Relaxed structures: ZrMoN2

One point defect at a time was put into ZrMoN2: N vacancy; Zr vacancy; Zr-on-Mo antisite. The perfect cell has 36 atoms. Its lattice was held, and the atoms relaxed.

A neutral N vacancy in ZrMoN2 (P-6m2), 36-atom cell, relaxed in PBEsol (VASP):
{"group": "R3m", "cell": {"a": 8.82, "c": 17.48}, "sites": [["Mo", "9b", 0.1068, 0.5534, 0.4448], ["Mo", "9b", 0.1099, 0.555, 0.1109], ["Mo", "9b", 0.11, 0.555, 0.7774], ["N", "3a", 0, 0, 0.0363], ["N", "3a", 0, 0, 0.1855], ["N", "3a", 0, 0, 0.3693], ["N", "3a", 0, 0, 0.5192], ["N", "3a", 0, 0, 0.7068], ["N", "18c", 0.0001, 0.3337, 0.5196], ["N", "18c", 0.0024, 0.3357, 0.0356], ["Zr", "9b", 0.1106, 0.5553, 0.9443], ["Zr", "9b", 0.1108, 0.2215, 0.9441], ["Zr", "9b", 0.111, 0.5555, 0.2783]]}
